Relaxed structures: GeSi2C2Sn

A uniaxial stress strained GeSi2C2Sn along [001]. Positive strain is tensile. Indices refer to the conventional cell of the ordered crystal (Cm). The atoms and the rest of the lattice relaxed, so that the only stress is the imposed one.

GeSi2C2Sn (Cm), -1% uniaxial strain along [001], relaxed in PBEsol (VASP):
{"group": "Cm", "cell": {"a": 11.412, "b": 3.452, "c": 5.013, "beta": 114.28}, "sites": [["C", "2a", 0.0081, 0, 0.0339], ["C", "2a", 0.3351, 0, 0.2878], ["Ge", "2a", 0.1528, 0.5, 0.6669], ["Si", "2a", 0.1664, 0, 0.985], ["Si", "2a", 0.4814, 0, 0.2022], ["Sn", "2a", 0.3562, 0.5, 0.5741]]}

GeSi2C2Sn (Cm), -2% uniaxial strain along [001], relaxed in PBEsol (VASP):
{"group": "Cm", "cell": {"a": 11.423, "b": 3.469, "c": 4.962, "beta": 114.06}, "sites": [["C", "2a", 0.0082, 0, 0.0341], ["C", "2a", 0.3352, 0, 0.288], ["Ge", "2a", 0.1529, 0.5, 0.6674], ["Si", "2a", 0.1664, 0, 0.9845], ["Si", "2a", 0.4814, 0, 0.2022], ["Sn", "2a", 0.356, 0.5, 0.5738]]}

GeSi2C2Sn (Cm), -3% uniaxial strain along [001], relaxed in PBEsol (VASP):
{"group": "Cm", "cell": {"a": 11.435, "b": 3.486, "c": 4.911, "beta": 113.83}, "sites": [["C", "2a", 0.0082, 0, 0.0343], ["C", "2a", 0.3352, 0, 0.2881], ["Ge", "2a", 0.1531, 0.5, 0.6678], ["Si", "2a", 0.1663, 0, 0.9841], ["Si", "2a", 0.4814, 0, 0.2022], ["Sn", "2a", 0.3558, 0.5, 0.5735]]}

GeSi2C2Sn (Cm), -3% uniaxial strain along [001], other dimensions held, relaxed in PBEsol (VASP):
{"group": "Cm", "cell": {"a": 11.343, "b": 3.435, "c": 4.911, "beta": 113.85}, "sites": [["C", "2a", 0.1649, 0.5, 0.7122], ["C", "2a", 0.492, 0.5, 0.9654], ["Ge", "2a", 0.3473, 0, 0.3343], ["Si", "2a", 0.0187, 0.5, 0.7987], ["Si", "2a", 0.3335, 0.5, 0.0143], ["Sn", "2a", 0.1436, 0, 0.4251]]}
